Relaxed structures: Nb5Te4

In Nb5Te4, one Nb atom in 15 (7-fold site) was replaced by Mg, Sc or Mn. All runs used one cell of 27 atoms, in which the atoms and the lattice relaxed.

Mg substituting for Nb (7-fold site) in Nb5Te4 (I4/m), 1 in 15, relaxed in r2SCAN (doubtful: the cells may differ in a second way, such as a distortion that only some of them made, so their differences needn't come from the stated change):
27
Lattice="-5.1363 -5.2686 -6.1875 -5.0143 5.1451 6.1875 5.1363 5.2686 -6.1875" pbc="T T T"
Nb -1.659 0.918 -10.315
Nb 0.007 0.019 -8.254
Te -0.654 2.865 -8.323
Te -2.838 -0.718 -8.232
Nb -1.595 1.075 -6.188
Nb 1.018 1.794 -6.188
Te -4.313 2.278 -6.188
Te 2.299 4.499 -6.188
Nb -5.007 5.116 -6.188
Nb -4.075 -3.456 -4.292
Te -2.838 -0.718 -4.143
Nb 0.007 0.019 -4.121
Te -0.654 2.865 -4.052
Nb -6.03 3.396 -4.084
Nb -3.378 4.141 -4.078
Nb -1.659 0.918 -2.061
Te -2.195 5.95 -2.093
Te -4.31 2.314 -2.04
Nb 1.061 1.812 -1.895
Te -7.261 0.473 0
Te -0.761 2.855 0
Mg -6.246 3.12 0
Nb -3.329 4.285 0
Te -4.31 2.314 2.04
Te -2.195 5.95 2.093
Nb -6.03 3.396 4.084
Nb -3.378 4.141 4.078

Mg substituting for Nb (7-fold site) in Nb5Te4 (I4/m), 1 in 15, relaxed in PBEsol (doubtful: it relaxed to a cell whose proportions differ from the given one's by over 8%):
27
Lattice="-5.152 -5.1106 -5.5328 -5.1365 5.0951 5.5328 5.152 5.1106 -5.5328" pbc="T T T"
Te -2.892 -0.62 -7.443
Te -0.623 2.962 -7.357
Nb -1.915 1.215 -5.533
Nb 1.241 1.931 -5.533
Te -4.481 2.124 -5.533
Te 2.171 4.556 -5.533
Nb -6.371 3.174 -3.816
Te -0.623 2.962 -3.708
Nb -3.233 3.874 -3.679
Nb 3.245 6.371 -3.693
Nb -3.959 -3.261 -3.582
Te -2.892 -0.62 -3.623
Nb 1.193 1.849 -1.951
Nb -8.385 -1.236 -1.854
Te -4.554 2.172 -1.883
Nb -5.13 5.097 -1.865
Nb -1.907 1.26 -1.839
Te -2.185 5.685 -1.811
Nb -1.219 8.285 -1.717
Nb -10.271 -0.008 0
Te -7.369 0.635 0
Te -0.565 2.928 0
Mg -6.396 3.23 0
Nb -3.209 3.798 0
Te -2.185 5.685 1.811
Te -4.554 2.172 1.883
Nb -5.13 5.097 1.865

Mg substituting for Nb (7-fold site) in Nb5Te4 (I4/m), 1 in 15, relaxed in HSE06 (doubtful: the cells may differ in a second way, such as a distortion that only some of them made, so their differences needn't come from the stated change):
27
Lattice="-5.0889 -5.2439 -6.1644 -4.9643 5.1173 6.1644 5.0889 5.2439 -6.1644" pbc="T T T"
Nb -1.636 0.897 -10.268
Te -0.628 2.846 -8.294
Te -2.825 -0.692 -8.191
Nb 0.007 0.023 -8.21
Nb -1.588 1.093 -6.164
Nb 1.019 1.786 -6.164
Te -4.302 2.269 -6.164
Te 2.285 4.481 -6.164
Nb -4.955 5.084 -6.164
Nb -4.021 -3.432 -4.308
Te -2.825 -0.692 -4.138
Nb 0.007 0.023 -4.119
Nb -3.354 4.111 -4.058
Te -0.628 2.846 -4.034
Nb -5.977 3.382 -4.046
Nb -1.636 0.897 -2.061
Te -2.168 5.91 -2.091
Te -4.267 2.307 -2.022
Nb 1.068 1.811 -1.857
Te -7.178 0.428 0
Te -0.754 2.827 0
Mg -6.217 3.088 0
Nb -3.286 4.278 0
Te -4.267 2.307 2.022
Te -2.168 5.91 2.091
Nb -5.977 3.382 4.046
Nb -3.354 4.111 4.058

Sc substituting for Nb (7-fold site) in Nb5Te4 (I4/m), 1 in 15, relaxed in r2SCAN (doubtful: the cells may differ in a second way, such as a distortion that only some of them made, so their differences needn't come from the stated change):
27
Lattice="-5.127 -5.2904 -6.1422 -5.0045 5.1664 6.1422 5.127 5.2904 -6.1422" pbc="T T T"
Te -0.641 2.875 -8.272
Te -2.859 -0.703 -8.162
Nb 0.008 0.033 -8.208
Nb -1.594 1.075 -6.142
Nb 1.03 1.799 -6.142
Te -4.329 2.283 -6.142
Te 2.287 4.504 -6.142
Nb -4.035 -3.47 -4.297
Te -2.859 -0.703 -4.123
Nb 0.008 0.033 -4.076
Nb -3.365 4.142 -4.06
Nb 3.455 6.217 -4.116
Te -0.641 2.875 -4.013
Nb -6.038 3.397 -4.015
Te -2.169 5.979 -2.096
Nb -1.672 0.927 -2.027
Te -4.298 2.345 -1.989
Nb 1.092 1.82 -1.845
Te -7.224 0.432 0
Te -0.754 2.875 0
Sc -6.28 3.106 0
Nb -3.305 4.336 0
Nb 0.121 10.413 0
Te -4.298 2.345 1.989
Te -2.169 5.979 2.096
Nb -6.038 3.397 4.015
Nb -3.365 4.142 4.06

Sc substituting for Nb (7-fold site) in Nb5Te4 (I4/m), 1 in 15, relaxed in PBEsol (doubtful: the cells may differ in a second way, such as a distortion that only some of them made, so their differences needn't come from the stated change):
27
Lattice="-5.1624 -5.1407 -5.4865 -5.1365 5.1147 5.4865 5.1624 5.1407 -5.4865" pbc="T T T"
Te -2.919 -0.601 -7.36
Nb 0.006 0.01 -7.342
Te -0.612 2.953 -7.312
Nb -1.923 1.249 -5.486
Nb 1.252 1.931 -5.486
Te -4.511 2.152 -5.486
Te 2.19 4.548 -5.486
Te -0.612 2.953 -3.661
Nb -6.388 3.181 -3.714
Nb -3.223 3.869 -3.652
Nb 3.242 6.408 -3.682
Nb -3.922 -3.246 -3.605
Te -2.919 -0.601 -3.613
Nb 0.006 0.01 -3.631
Nb 1.24 1.894 -1.882
Nb -8.385 -1.272 -1.834
Nb -1.921 1.267 -1.804
Te -4.543 2.199 -1.829
Te -2.176 5.718 -1.817
Nb -1.226 8.321 -1.772
Nb -10.295 -0.026 0
Te -7.371 0.57 0
Te -0.566 2.948 0
Sc -6.465 3.15 0
Nb -3.178 3.852 0
Te -4.543 2.199 1.829
Te -2.176 5.718 1.817

Sc substituting for Nb (7-fold site) in Nb5Te4 (I4/m), 1 in 15, relaxed in HSE06 (doubtful: the cells may differ in a second way, such as a distortion that only some of them made, so their differences needn't come from the stated change):
27
Lattice="-5.0752 -5.2595 -6.1126 -4.9517 5.1342 6.1126 5.0752 5.2595 -6.1126" pbc="T T T"
Nb 0.008 0.037 -8.168
Te -0.615 2.858 -8.241
Te -2.845 -0.671 -8.113
Nb -1.579 1.093 -6.113
Nb 1.029 1.786 -6.113
Te -4.31 2.266 -6.113
Te 2.267 4.477 -6.113
Nb -4.951 5.09 -6.113
Nb -3.97 -3.438 -4.301
Te -2.845 -0.671 -4.112
Nb 0.008 0.037 -4.057
Nb 3.419 6.173 -4.097
Te -0.615 2.858 -3.984
Nb -5.985 3.375 -3.975
Nb -3.34 4.1 -4.033
Te -2.138 5.932 -2.094
Nb -1.656 0.913 -2.015
Te -4.259 2.332 -1.963
Nb 1.105 1.822 -1.812
Te -7.133 0.389 0
Te -0.738 2.859 0
Sc -6.252 3.065 0
Nb -3.255 4.322 0
Te -4.259 2.332 1.963
Te -2.138 5.932 2.094
Nb -5.985 3.375 3.975
Nb -3.34 4.1 4.033

Mn substituting for Nb (7-fold site) in Nb5Te4 (I4/m), 1 in 15, spin-polarized, relaxed in r2SCAN (doubtful: the cells may differ in a second way, such as a distortion that only some of them made, so their differences needn't come from the stated change):
27
Lattice="-5.1216 -5.1804 -6.1313 -5.0566 5.1148 6.1313 5.1216 5.1804 -6.1313" pbc="T T T"
Nb -1.683 0.979 -10.192
Te -2.844 -0.723 -8.172
Te -0.684 2.863 -8.182
Nb -1.701 1.025 -6.131
Nb 1.06 1.773 -6.131
Te -4.356 2.266 -6.131
Te 2.279 4.467 -6.131
Nb -5.048 5.113 -6.131
Nb -4.078 -3.412 -4.078
Te -2.844 -0.723 -4.091
Te -0.684 2.863 -4.081
Nb -6.085 3.372 -4.078
Nb -3.381 4.106 -4.059
Nb -1.683 0.979 -2.071
Nb 1.044 1.768 -2.053
Nb -0.964 8.552 -2.053
Te -4.375 2.261 -2.034
Nb -5.055 5.105 -2.004
Te -2.194 5.845 -2.048
Te -7.328 0.657 0
Te -0.703 2.841 0
Mn -6.198 3.285 0
Nb -3.339 4.139 0
Te -4.375 2.261 2.034
Nb -5.055 5.105 2.004
Te -2.194 5.845 2.048
Nb -3.381 4.106 4.059

Mn substituting for Nb (7-fold site) in Nb5Te4 (I4/m), 1 in 15, spin-polarized, relaxed in PBEsol (doubtful: it relaxed to a cell whose proportions differ from the given one's by over 8%):
27
Lattice="-5.1421 -5.0881 -5.4887 -5.1357 5.0819 5.4887 5.1421 5.0881 -5.4887" pbc="T T T"
Te -2.851 -0.658 -7.328
Te -0.618 2.956 -7.298
Nb -5.137 -5.084 -5.489
Nb -1.913 1.208 -5.489
Nb 1.249 1.922 -5.489
Te -4.49 2.095 -5.489
Te 2.151 4.545 -5.489
Nb -6.381 3.161 -3.788
Te -0.618 2.956 -3.68
Nb -3.222 3.852 -3.678
Nb -3.936 -3.22 -3.576
Te -2.851 -0.658 -3.649
Nb 3.208 6.346 -3.635
Nb -1.934 1.258 -1.853
Nb 1.206 1.868 -1.913
Te -4.585 2.176 -1.851
Nb -8.364 -1.236 -1.81
Nb -5.127 5.076 -1.833
Te -2.192 5.66 -1.806
Nb -1.239 8.249 -1.701
Te -7.342 0.711 0
Te -0.59 2.912 0
Mn -6.334 3.264 0
Nb -3.228 3.789 0
Nb -5.127 5.076 1.833
Te -2.192 5.66 1.806
Te -4.585 2.176 1.851

Mn substituting for Nb (7-fold site) in Nb5Te4 (I4/m), 1 in 15, spin-polarized, relaxed in HSE06 (doubtful: the cells may differ in a second way, such as a distortion that only some of them made, so their differences needn't come from the stated change):
27
Lattice="-5.0525 -5.1936 -6.1605 -4.9573 5.0971 6.1605 5.0525 5.1936 -6.1605" pbc="T T T"
Nb -1.61 0.96 -10.252
Te -2.834 -0.685 -8.237
Te -0.66 2.842 -8.211
Nb -1.649 1.011 -6.161
Nb 1.059 1.755 -6.161
Te -4.297 2.273 -6.161
Te 2.251 4.478 -6.161
Nb -3.992 -3.401 -4.072
Te -2.834 -0.685 -4.084
Te -0.66 2.842 -4.11
Nb -6.001 3.332 -4.094
Nb -3.338 4.116 -4.075
Nb -1.61 0.96 -2.069
Nb 1.06 1.792 -2.088
Te -4.286 2.266 -2.05
Te -2.118 5.804 -2.053
Nb -0.948 8.526 -2.066
Nb -4.957 5.085 -2.026
Nb -9.995 -0.097 0
Te -7.201 0.606 0
Te -0.644 2.822 0
Mn -6.174 3.226 0
Nb -3.275 4.163 0
Nb -4.957 5.085 2.026
Te -4.286 2.266 2.05
Te -2.118 5.804 2.053
Nb -3.338 4.116 4.075
